Orthorhombic CaGdPt2B2 from first principles

The starting structure is that of CaPtP (Pmc21), with the Ca on one of its sites replaced by Gd, and P replaced by B.

VASP relaxed the atoms and the lattice in PBE+U, with PBE PAW potentials (B, Ca_pv, Gd, Pt), a 520 eV cutoff, Gaussian smearing of 0.1 eV, U = 6 eV on Gd f and 6×4×2 k-points along the computed cell's own vectors. The spins are collinear and spin–orbit coupling is left out, so no moment has an orbital part. An atom's moment is the part within a sphere round it, so the atoms' moments needn't add up to the cell's. In a test, a search of spin orders like the one below ended with antiparallel spins for three in four known antiferromagnets, and with parallel ones for seven in eight ferromagnets.

Computing times, on virtual CPUs of a shared Intel Xeon server
Method | k-points | Work | Runs | Total CPU time
PBE+U (VASP) | 6×4×2 | 1 cell of 24 atoms, relaxed | 18 | 38 h
A total includes any relaxation, mostly from another method's geometry, and further runs for band edges, spin states, other properties or references, whose cells and meshes can differ.

The PBE+U formation energy is against the pure elements, each relaxed by the same method, and has no fitted corrections. In a test on known compounds, such values lay typically 0.05 eV per atom from measured enthalpies, and over 0.18 in one case of ten. It doesn't show whether the crystal is stable against other compounds.

The crystal is orthorhombic (Pmc21). Its 24-atom cell in JSON:
{"lattice_angstrom": [[-4.3724, 0.0, 0.0], [0.0, 0.0, -6.5495], [0.0, -14.5427, 0.0]], "species": ["B", "B", "B", "B", "B", "B", "B", "B", "Ca", "Ca", "Ca", "Ca", "Gd", "Gd", "Gd", "Gd", "Pt", "Pt", "Pt", "Pt", "Pt", "Pt", "Pt", "Pt"], "fractional": [[0.5, 0.754, 0.5674], [0.5, 0.2977, 0.6942], [0.5, 0.254, 0.9326], [0.5, 0.7977, 0.8058], [0.5, 0.754, 0.0674], [0.5, 0.2977, 0.1942], [0.5, 0.254, 0.4326], [0.5, 0.7977, 0.3058], [0.0, 0.1129, 0.56], [0.0, 0.6129, 0.94], [0.0, 0.1129, 0.06], [0.0, 0.6129, 0.44], [0.0, 0.1173, 0.8115], [0.0, 0.6173, 0.6885], [0.0, 0.1173, 0.3115], [0.0, 0.6173, 0.1885], [0.5, 0.9628, 0.6793], [0.5, 0.4294, 0.5593], [0.5, 0.9294, 0.9407], [0.5, 0.4628, 0.8207], [0.5, 0.9628, 0.1793], [0.5, 0.4294, 0.0593], [0.5, 0.9294, 0.4407], [0.5, 0.4628, 0.3207]]}

Spin moments in μB, in the same order of atoms:
PBE+U: 0.00 0.00 0.00 0.00 0.00 0.00 0.00 0.00 0.02 0.02 −0.02 −0.02 6.95 6.95 −6.95 −6.95 0.02 0.01 0.01 0.02 −0.02 −0.01 −0.01 −0.02

Net spin moment of the 24-atom cell: PBE+U gives 0.00 μB
Formation energy: PBE+U gives −0.594 eV/atom
Volume: PBE+U gives 17.35 Å³ per atom

In PBE+U the state given has antiparallel spins that cancel, and no gap or one of under 0.1 eV. Its spins started with sizes of 7 μB on Gd. The cell was doubled to hold this order. The crystal was first relaxed from a start with parallel spins, and two other patterns of signs were then tried at that geometry. The lower lay 3 meV per atom of Gd below the first state, so it was relaxed in its turn and is the one given. The first had parallel spins, with a net moment of 29.33 μB for this cell. So small a difference leaves the true order open. The relaxation kept the symmetry of the atoms and their starting spins. Any distortions of under 0.02 Å were then averaged out.